Relaxed structures: NbP

Hydrostatic pressure was applied to NbP. The atoms and the lattice relaxed at each pressure.

NbP (I41md), at 2.5 GPa, relaxed in PBEsol (VASP):
{"group": "I4_1md", "cell": {"a": 3.31, "c": 11.205}, "sites": [["Nb", "4a", 0, 0, 0.4997], ["P", "4a", 0, 0, 0.9177]]}

NbP (I41md), at 5 GPa, relaxed in PBEsol (VASP):
{"group": "I4_1md", "cell": {"a": 3.299, "c": 11.147}, "sites": [["Nb", "4a", 0, 0, 0.4996], ["P", "4a", 0, 0, 0.9178]]}

NbP (I41md), at 7.5 GPa, relaxed in PBEsol (VASP):
{"group": "I4_1md", "cell": {"a": 3.289, "c": 11.092}, "sites": [["Nb", "4a", 0, 0, 0.4995], ["P", "4a", 0, 0, 0.9179]]}
